Computed properties of Ni2PCl (R3m)

The starting structure is that of NiTe (R-3m), with Te replaced by equal parts of P and Cl in one ordered arrangement.

Method
We optimised the atoms and lattice with plane-wave rev-vdW-DF2 in VASP, keeping the symmetry.

Computing times, on virtual CPUs of a shared server
Method | k-points | One run
rev-vdW-DF2 (VASP) | 13×13×13 | 2.6 min on 1 CPU
One run is the wall time to compute the 4-atom cell from scratch, at fixed geometry with those k-points, plus any analysis of its bands, orbitals and charges, which differs between methods.

A machine-learned potential finds that this structure, once disturbed, distorts and gains at least 60 meV per atom. The density of states is a broadened average over interpolated bands, and can be 20% or more from the value at the Fermi level itself. The properties listed below are for a state with no moment on Ni. The formation energy's elemental references include orthorhombic P. The Fermi velocity is from interpolated bands, which at times puts it 10 to 20% too low.

Structure
Trigonal, R3m (No. 160, hexagonal axes), with a = 3.506 Å, c = 18.492 Å
P 3a (0, 0, 0.7482)
Cl 3a (0, 0, 0.2661)
Ni 3a (0, 0, 0.1191), 3a (0, 0, 0.8665)

Properties
Formation energy (eV/atom): rev-vdW-DF2 gives −0.204
Volume per atom (Å³): rev-vdW-DF2 gives 16.40
Density of states at E_F (states/eV per atom): rev-vdW-DF2 gives 1.06
Mean Fermi velocity (10⁵ m/s): rev-vdW-DF2 gives 1.8

It has no band gap in rev-vdW-DF2, and the states at the Fermi level are mainly Ni d.